Computed properties of Mg4CuGa (I422)

The starting structure is a calculated one from the Alexandria database (agm005920647).

r2SCAN: meta-GGA DFT (VASP), gave the structure
PET-OMAD-S: machine-learned potential, relaxed for itself

Computing times, on virtual CPUs of a shared AMD EPYC server
Method | k-points | One run
r2SCAN (VASP) | 9×9×9 | not given
r2SCAN (GPAW) | 9×9×9 | 5.3 min on 6 CPUs
rSCAN (VASP) | 9×9×9 | not given
r2SCAN-L (VASP) | 9×9×9 | not given
HSE06 (VASP) | 8×8×8 | not given
N12-SX (VASP) | 8×8×8 | not given
PET-OMAD-S | n/a | under 1 s on 1 CPU
One run is the wall time to compute the 6-atom cell from scratch, at fixed geometry with those k-points, plus any analysis of its bands, orbitals and charges, which differs between methods. HSE06 (VASP) takes its exact exchange from every second k-point along each axis. N12-SX (VASP) takes its exact exchange from every second k-point along each axis.

The density of states is a broadened average over interpolated bands, and can be 20% or more from the value at the Fermi level itself. The k-mesh alone can make changes of about 3% in the density of states, so its trend here is hardly resolved.

Property | Method and value
Formation energy (eV/atom) | r2SCAN gives −0.117, PET-OMAD-S gives −0.124
Volume per atom (Å³) | r2SCAN gives 18.80, PET-OMAD-S gives 18.72
Bulk modulus (GPa) | PET-OMAD-S gives 52
Density of states at E_F (states/eV per atom) | r2SCAN gives 0.34

It has no band gap in r2SCAN. It has none in HSE06 or N12-SX either.

At 0 K, PET-OMAD-S finds no imaginary vibration in a supercell of 48 atoms.

The crystal is tetragonal (I422). Its primitive cell in extended XYZ format, in Å:
6
Lattice="2.6038 -4.6536 0 2.6038 4.6536 0 -2.6038 0 4.6536" pbc="T T T"
Mg 1.302 -2.327 3.851
Mg 1.302 0.803 2.327
Mg 1.302 -2.327 0.803
Mg 1.302 3.851 2.327
Cu 0 0 0
Ga 2.604 0 0